Relaxed structures: In2AsSb

In In2AsSb, one Sb atom in 8 (site 1 of 2) was replaced by Ge, Se or Sn. All runs used one cell of 32 atoms, in which the atoms and the lattice relaxed.

Ge substituting for Sb (site 1 of 2) in In2AsSb (P1), 1 in 8, relaxed in r2SCAN:
32
Lattice="7.3736 -6.6808 0.0194 6.0523 2.2262 7.6371 -1.319 -8.9059 7.6168" pbc="T T T"
Sb 0.653 -2.208 1.39
In 3.439 -2.228 1.814
Sb 4.096 -4.45 3.387
In 6.906 -4.451 3.795
In 6.827 -8.915 3.969
As 7.382 -11.146 5.331
As 7.39 -6.656 5.278
As 7.386 -2.243 5.268
In 2.621 -8.906 5.821
In 9.989 -6.679 5.826
In 2.615 -4.472 5.802
As 3.373 -11.133 7.103
As 3.323 -6.682 7.121
As 10.74 -4.449 7.107
As 3.333 -2.234 7.09
In 5.952 -6.686 7.516
In 5.957 -2.222 7.508
In 5.992 -15.442 7.626
In 5.998 -11.275 7.629
Ge 6.713 -13.363 9.033
Sb 6.712 -8.927 9.03
Sb 6.715 -4.454 9.038
In 1.936 -6.679 9.396
In 9.509 -4.439 9.437
In 9.498 -8.919 9.464
Sb 10.102 -11.172 11.013
Sb 2.728 -8.876 10.982
Sb 10.119 -6.675 11.022
In 5.488 -8.888 11.578
In 5.489 -4.463 11.585
As 6.067 -6.678 12.957
In 8.66 -11.12 13.456

Ge substituting for Sb (site 1 of 2) in In2AsSb (P1), 1 in 8, relaxed in PBEsol:
32
Lattice="7.3494 -6.6457 0.0221 6.0371 2.2165 7.6223 -1.3051 -8.8516 7.5891" pbc="T T T"
Sb 0.654 -2.193 1.39
In 3.428 -2.214 1.807
Sb 4.087 -4.425 3.38
In 6.882 -4.423 3.796
In 6.807 -8.863 3.961
As 7.363 -11.084 5.318
As 7.37 -6.616 5.266
As 7.364 -2.231 5.261
In 2.618 -8.852 5.801
In 9.96 -6.642 5.813
In 2.612 -4.444 5.784
As 3.372 -11.068 7.077
As 3.323 -6.643 7.098
As 10.713 -4.424 7.09
As 3.329 -2.219 7.07
In 5.94 -6.645 7.496
In 5.941 -2.204 7.491
In 5.978 -15.351 7.595
In 5.982 -11.207 7.6
Ge 6.703 -13.286 9.014
Sb 6.702 -8.877 9.008
Sb 6.703 -4.426 9.021
In 9.477 -8.869 9.439
In 1.944 -6.637 9.364
In 9.485 -4.411 9.413
Sb 2.733 -8.821 10.948
Sb 10.081 -11.11 10.987
Sb 10.094 -6.635 10.996
In 5.482 -8.835 11.546
In 5.481 -4.434 11.557
As 6.058 -6.638 12.924
In 8.643 -11.053 13.42

Ge substituting for Sb (site 1 of 2) in In2AsSb (P1), 1 in 8, relaxed in HSE06:
32
Lattice="7.4012 -6.6404 0.0018 6.0556 2.2115 7.64 -1.3418 -8.8516 7.6384" pbc="T T T"
Sb 0.662 -2.188 1.409
In 3.447 -2.215 1.8
Sb 4.098 -4.423 3.398
In 6.906 -4.426 3.785
In 6.833 -8.86 3.954
As 7.398 -11.078 5.331
As 7.406 -6.617 5.283
As 7.398 -2.229 5.274
In 2.614 -8.85 5.818
In 10.01 -6.638 5.808
In 2.609 -4.445 5.802
As 3.369 -11.065 7.12
As 3.331 -6.642 7.136
As 10.765 -4.42 7.109
As 3.335 -2.219 7.109
In 5.96 -6.65 7.508
In 5.963 -2.206 7.501
In 5.996 -15.349 7.608
In 5.997 -11.209 7.61
Ge 6.731 -13.279 9.063
Sb 6.724 -8.878 9.05
Sb 6.725 -4.427 9.055
In 1.931 -6.641 9.397
In 9.515 -4.413 9.427
In 9.508 -8.869 9.451
Sb 10.113 -11.106 11.027
Sb 2.713 -8.822 11.014
Sb 10.126 -6.637 11.032
In 5.473 -8.839 11.583
In 5.475 -4.436 11.586
As 6.06 -6.637 12.976
In 8.655 -11.054 13.457

Se substituting for Sb (site 1 of 2) in In2AsSb (P1), 1 in 8, relaxed in r2SCAN:
32
Lattice="7.3903 -6.7225 -0.0026 6.0623 2.2611 7.6505 -1.3475 -8.9646 7.6273" pbc="T T T"
Sb 0.667 -2.233 1.419
In 3.461 -2.237 1.806
Sb 4.072 -4.488 3.352
In 6.83 -4.47 3.933
In 6.817 -8.977 3.971
As 7.411 -11.245 5.293
As 7.408 -6.712 5.284
As 7.403 -2.209 5.256
In 2.626 -8.984 5.82
In 2.634 -4.467 5.81
In 10.011 -6.691 5.853
As 3.357 -11.236 7.107
As 3.293 -6.725 7.096
As 10.748 -4.434 7.131
As 3.344 -2.224 7.099
In 5.982 -11.221 7.533
In 5.931 -6.722 7.519
In 5.969 -2.213 7.511
Se 6.706 -13.443 9.02
Sb 6.716 -8.968 9.047
Sb 6.711 -4.472 9.025
In 9.517 -8.941 9.438
In 2.081 -6.71 9.443
In 9.501 -4.479 9.458
Sb 10.076 -11.193 11.01
Sb 2.67 -8.953 11.013
Sb 10.121 -6.714 11.031
In 5.445 -8.905 11.584
In 5.469 -4.48 11.565
As 6.075 -6.684 12.959
In 8.65 -11.183 13.457
In 12.025 -13.404 15.189

Se substituting for Sb (site 1 of 2) in In2AsSb (P1), 1 in 8, relaxed in PBEsol:
32
Lattice="7.3676 -6.684 0.0058 6.0406 2.2353 7.6079 -1.3386 -8.9174 7.598" pbc="T T T"
Sb 0.671 -2.226 1.417
In 3.453 -2.223 1.797
Sb 4.054 -4.46 3.341
In 6.8 -4.455 3.908
In 6.797 -8.932 3.961
As 7.38 -2.205 5.226
As 7.391 -11.186 5.278
As 7.389 -6.676 5.265
In 2.62 -8.938 5.8
In 9.98 -6.66 5.833
In 2.625 -4.449 5.784
As 3.354 -11.173 7.081
As 3.285 -6.69 7.067
As 10.716 -4.416 7.099
As 3.338 -2.219 7.063
In 5.97 -11.166 7.513
In 5.909 -6.696 7.484
In 5.952 -2.217 7.469
Se 6.689 -13.374 8.993
Sb 6.705 -8.919 9.016
Sb 6.694 -4.46 8.983
In 9.493 -8.9 9.4
In 2.067 -6.679 9.401
In 9.471 -4.468 9.414
Sb 10.047 -11.136 10.971
Sb 2.663 -8.906 10.97
Sb 10.092 -6.685 10.985
In 5.424 -8.866 11.531
In 5.448 -4.474 11.505
As 6.059 -6.66 12.902
In 8.622 -11.134 13.4
In 11.99 -13.348 15.131

Se substituting for Sb (site 1 of 2) in In2AsSb (P1), 1 in 8, relaxed in HSE06:
32
Lattice="7.4087 -6.7273 0.0178 6.0617 2.2222 7.6429 -1.3308 -8.9721 7.6546" pbc="T T T"
Sb 0.672 -2.224 1.423
In 3.463 -2.245 1.814
Sb 4.084 -4.489 3.367
In 6.842 -4.502 3.942
In 6.837 -8.996 3.988
As 7.436 -11.252 5.324
As 7.429 -6.734 5.303
As 7.415 -2.245 5.269
In 2.639 -8.994 5.842
In 2.64 -4.49 5.819
In 10.032 -6.727 5.867
As 3.377 -11.238 7.141
As 3.316 -6.737 7.119
As 10.766 -4.469 7.144
As 3.355 -2.249 7.107
In 5.957 -6.754 7.544
In 5.982 -2.251 7.524
In 6.008 -11.246 7.568
Sb 6.726 -4.502 9.045
Se 6.739 -13.459 9.065
Sb 6.739 -8.992 9.081
In 9.536 -8.976 9.464
In 2.093 -6.737 9.464
In 9.513 -4.518 9.472
Sb 10.104 -11.221 11.043
Sb 2.697 -8.971 11.041
Sb 10.14 -6.748 11.049
In 5.468 -8.955 11.612
In 5.475 -4.524 11.575
As 6.087 -6.722 12.975
In 8.679 -11.23 13.489
In 12.061 -13.456 15.228

Sn substituting for Sb (site 1 of 2) in In2AsSb (P1), 1 in 8, relaxed in r2SCAN:
32
Lattice="7.4327 -6.6771 0.0033 6.0892 2.2308 7.6775 -1.3392 -8.893 7.6576" pbc="T T T"
Sb 0.67 -2.193 1.411
In 3.468 -2.22 1.816
Sb 4.093 -4.446 3.414
In 6.881 -4.441 3.932
In 6.851 -8.892 3.951
As 7.447 -11.115 5.319
As 7.438 -6.677 5.325
As 7.435 -2.227 5.348
In 2.616 -8.88 5.832
In 10.048 -6.686 5.826
In 2.623 -4.452 5.837
As 3.35 -11.109 7.12
As 3.384 -6.668 7.136
As 10.781 -4.462 7.125
As 3.36 -2.224 7.138
In 5.98 -11.173 7.544
In 6.007 -6.682 7.554
In 5.988 -2.204 7.573
Sn 6.782 -13.346 9.103
Sb 6.767 -8.926 9.082
Sb 6.769 -4.445 9.091
In 9.563 -8.912 9.488
In 2.096 -6.663 9.454
In 9.569 -4.435 9.479
Sb 10.193 -11.134 11.081
Sb 2.765 -8.88 11.061
Sb 10.17 -6.67 11.073
In 5.526 -8.902 11.627
In 5.522 -4.434 11.632
As 6.1 -6.67 12.982
In 8.706 -11.114 13.507
In 12.071 -13.269 15.216

Sn substituting for Sb (site 1 of 2) in In2AsSb (P1), 1 in 8, relaxed in PBEsol:
32
Lattice="7.3923 -6.6543 0.0162 6.0688 2.2223 7.6604 -1.3192 -8.8634 7.6294" pbc="T T T"
Sb 0.668 -2.184 1.403
In 3.453 -2.21 1.815
Sb 4.079 -4.43 3.401
In 6.82 -8.866 3.948
In 6.852 -4.428 3.942
As 7.418 -11.077 5.309
As 7.402 -6.658 5.315
As 7.402 -2.22 5.34
In 2.614 -8.849 5.82
In 10.001 -6.67 5.823
In 2.622 -4.437 5.821
As 3.347 -11.071 7.098
As 3.373 -6.643 7.116
As 10.732 -4.453 7.111
As 3.352 -2.218 7.116
In 5.965 -11.132 7.529
In 5.986 -6.659 7.545
In 5.965 -2.197 7.562
Sn 6.755 -13.303 9.081
Sb 6.743 -8.896 9.061
Sb 6.746 -4.429 9.069
In 2.105 -6.638 9.434
In 9.526 -8.884 9.474
In 9.535 -4.423 9.461
Sb 2.767 -8.851 11.024
Sb 10.131 -6.649 11.049
Sb 10.156 -11.096 11.062
In 5.518 -8.87 11.6
In 5.515 -4.42 11.603
As 6.088 -6.646 12.947
In 8.683 -11.076 13.481
In 12.026 -13.227 15.186

Sn substituting for Sb (site 1 of 2) in In2AsSb (P1), 1 in 8, relaxed in HSE06:
32
Lattice="7.4399 -6.646 0.0177 6.1038 2.2135 7.7068 -1.3287 -8.8551 7.6849" pbc="T T T"
Sb 0.678 -2.167 1.424
In 3.473 -2.21 1.828
Sb 4.098 -4.426 3.438
In 6.859 -8.849 3.973
In 6.883 -4.428 3.956
As 7.465 -11.062 5.349
As 7.455 -6.648 5.361
As 7.449 -2.223 5.378
In 2.628 -8.84 5.854
In 10.065 -6.658 5.861
In 2.634 -4.434 5.863
As 3.359 -11.06 7.156
As 3.402 -6.643 7.172
As 10.8 -4.441 7.171
As 3.376 -2.215 7.174
In 5.987 -11.138 7.563
In 6.024 -6.664 7.589
In 6.005 -2.195 7.601
Sb 6.787 -8.905 9.13
Sb 6.79 -4.43 9.133
Sn 6.811 -13.285 9.161
In 9.58 -8.878 9.535
In 2.116 -6.645 9.493
In 9.587 -4.419 9.524
Sb 10.219 -11.089 11.138
Sb 2.786 -8.848 11.112
Sb 10.194 -6.645 11.126
In 5.542 -8.876 11.67
In 5.539 -4.42 11.669
As 6.128 -6.646 13.026
In 8.73 -11.07 13.56
In 12.101 -13.217 15.265
